Computed properties of SrMgZn2Al2 (P-3m1)

SrMgZn2Al2 was derived from BaMgZn2Al2 (P-3m1) by replacing Ba by Sr.

r2SCAN: meta-GGA DFT (our DFT code), gave the structure
PBEsol: plane-wave DFT (our DFT code), relaxed for itself

Computing times, on virtual CPUs of a shared AMD EPYC server
Method | k-points | One run
r2SCAN (our DFT code) | 9×9×5 | 31 s on 1 CPU
PBEsol (our DFT code) | 9×9×5 | 25 s on 1 CPU
MS2 (GPAW) | 9×9×5 | not given
HSE06 (our DFT code) | 7×7×4 | 38 s on 2 CPUs
One run is the wall time to compute the 6-atom cell from scratch, at fixed geometry with those k-points, plus any analysis of its bands, orbitals and charges, which differs between methods.

The plasma energy is the unscreened one, from the bands' slopes on the Fermi surface, which was sampled on a fine grid of its own, and not on the k-mesh. It is not the plasmon's energy, which is shifted by transitions between bands. Among metals that have been measured, Drude fits to optical data mostly come within 10% of such values for simple and noble metals. They are up to about 40% lower for transition metals and their compounds, and lower still for strongly correlated ones. The mean over directions is a root mean square. The resistivity is only the part that phonons cause in a perfect, ordered crystal, by the Boltzmann equation with harmonic phonons and no thermal expansion. In tests, half of 74 compounds measured 1.1 to 2 times r2SCAN's value, or 1.2 to 2.1 times PBEsol's, in part from their defects. A quarter measured more, carbides often several times as much, and a few about a third less than was computed. The mean over directions is the inverse of the mean conductivity, and is near a polycrystal's value.

The crystal is trigonal (P-3m1). Its primitive cell in extended XYZ format, in Å:
6
Lattice="4.4336 0 0 -2.2168 3.8396 0 0 0 7.5186" pbc="T T T"
Mg 0 0 3.759
Al 0 2.56 5.236
Al 2.217 1.28 2.283
Zn 0 2.56 2.286
Zn 2.217 1.28 5.232
Sr 0 0 0

Property | r2SCAN | PBEsol
Formation energy (eV/atom) | −0.215 | −0.183
Volume per atom (Å³) | 21.33 | 20.86
Resistivity from phonons at 300 K (mean over directions), in μΩ cm | n/a | 20.1
Drude plasma energy (mean over directions), in eV | 5.02 | 4.91

It has no band gap in r2SCAN. It has none in HSE06 either. GAM in the program VASP disagrees on the formation energy, giving 0.175 eV/atom.

At 0 K, r2SCAN finds an imaginary vibration in a supercell of 192 atoms, which may only come from too few k-points, though PBEsol finds no imaginary vibration in a supercell of 192 atoms.